Trigonal Ag2Cu3Cl4Br from first principles

The starting structure is that of CuCl (F-43m), with 2/5 of the Cu replaced by Ag and 1/5 of the Cl replaced by Br in one ordered arrangement.

How was it computed?
We optimised the atoms and lattice with plane-wave PBE in VASP, keeping the symmetry. For comparison we relaxed it with the machine-learned potential PET-OMat-S.

Computing times, on virtual CPUs of a shared server
Method | k-points | One run
PBE (VASP) | 7×7×7 | 5.1 min on 2 CPUs
PET-OMat-S | n/a | under 1 s on 1 CPU
One run is the wall time to compute the 10-atom cell from scratch, at fixed geometry with those k-points, plus any analysis of its bands, orbitals and charges, which differs between methods.

The formation energy's elemental references include the Br2 molecule.

What does the calculation predict?
Property | Method and value
Band gap (eV) | PBE gives 0.14
Formation energy (eV/atom) | PBE gives −0.401, PET-OMat-S gives −0.501
Volume per atom (Å³) | PBE gives 23.08, PET-OMat-S gives 22.84
Bulk modulus (GPa) | PET-OMat-S gives 39
Highest TO phonon at Γ (cm⁻¹) | PBE gives 244, PET-OMat-S gives 250

The PBE gap is so narrow that the bands may be crossed or inverted.

What is known of its stability?
At 0 K, PBE finds a vibration that is very soft or unstable.

Where are the atoms?
The crystal is trigonal (R3m). Its primitive cell in extended XYZ format, in Å:
10
Lattice="-3.9401 0 0 1.9701 -3.4122 0 1.9701 1.1374 17.1673" pbc="T T T"
Cl 0 -2.275 14.833
Cl 1.97 -1.137 11.785
Cl 0 -2.275 3.799
Cl -1.97 -1.137 0.732
Cu 0 -2.275 17.164
Cu 1.97 -1.137 14.096
Cu -1.97 -1.137 3.065
Br 0 0 7.834
Ag 0 0 10.472
Ag 0 -2.275 6.349

Cu has 4 Cl at 2.31 to 2.39 Å.